Relaxed structures: SrAg2SeTe

In SrAg2SeTe, every Sr atom was replaced by Ca or Ba. Each began in the structure of SrAg2SeTe, and the atoms and the lattice relaxed within its symmetry.

CaAg2SeTe (P3m1), relaxed in PBEsol (VASP):
{"group": "P3m1", "cell": {"a": 4.407, "c": 7.202}, "sites": [["Ag", "1a", 0, 0, 0.0085], ["Ag", "1b", "1/3", "2/3", 0.2333], ["Ca", "1c", "2/3", "1/3", 0.6529], ["Se", "1b", "1/3", "2/3", 0.8599], ["Te", "1a", 0, 0, 0.3993]]}

CaAg2SeTe (P3m1), relaxed in r2SCAN (VASP):
{"group": "P3m1", "cell": {"a": 4.461, "c": 7.362}, "sites": [["Ag", "1a", 0, 0, 0.0142], ["Ag", "1b", "1/3", "2/3", 0.2295], ["Ca", "1c", "2/3", "1/3", 0.6522], ["Se", "1b", "1/3", "2/3", 0.858], ["Te", "1a", 0, 0, 0.4]]}

BaAg2SeTe (P3m1), relaxed in PBEsol (VASP):
{"group": "P3m1", "cell": {"a": 4.591, "c": 7.546}, "sites": [["Ag", "1a", 0, 0, 0.9937], ["Ag", "1b", "1/3", "2/3", 0.2546], ["Ba", "1c", "2/3", "1/3", 0.6492], ["Se", "1b", "1/3", "2/3", 0.8889], ["Te", "1a", 0, 0, 0.3674]]}

BaAg2SeTe (P3m1), relaxed in r2SCAN (VASP):
{"group": "P3m1", "cell": {"a": 4.671, "c": 7.693}, "sites": [["Ag", "1a", 0, 0, 0.9977], ["Ag", "1b", "1/3", "2/3", 0.252], ["Ba", "1c", "2/3", "1/3", 0.6495], ["Se", "1b", "1/3", "2/3", 0.8865], ["Te", "1a", 0, 0, 0.3682]]}

CaAg2SeTe (P3m1), held on the lattice of SrAg2SeTe, relaxed in HSE06 (VASP):
{"group": "P3m1", "cell": {"a": 4.587, "c": 7.489}, "sites": [["Ag", "1a", 0, 0, 0.0108], ["Ag", "1b", "1/3", "2/3", 0.2359], ["Ca", "1c", "2/3", "1/3", 0.6511], ["Se", "1b", "1/3", "2/3", 0.8604], ["Te", "1a", 0, 0, 0.3957]]}

CaAg2SeTe (P3m1), held on the lattice of SrAg2SeTe, relaxed in PBEsol (VASP):
{"group": "P3m1", "cell": {"a": 4.505, "c": 7.361}, "sites": [["Ag", "1a", 0, 0, 0.0111], ["Ag", "1b", "1/3", "2/3", 0.2326], ["Ca", "1c", "2/3", "1/3", 0.6525], ["Se", "1b", "1/3", "2/3", 0.8624], ["Te", "1a", 0, 0, 0.3953]]}

CaAg2SeTe (P3m1), held on the lattice of SrAg2SeTe, relaxed in r2SCAN (VASP):
{"group": "P3m1", "cell": {"a": 4.568, "c": 7.511}, "sites": [["Ag", "1a", 0, 0, 0.0176], ["Ag", "1b", "1/3", "2/3", 0.228], ["Ca", "1c", "2/3", "1/3", 0.6519], ["Se", "1b", "1/3", "2/3", 0.8592], ["Te", "1a", 0, 0, 0.3971]]}
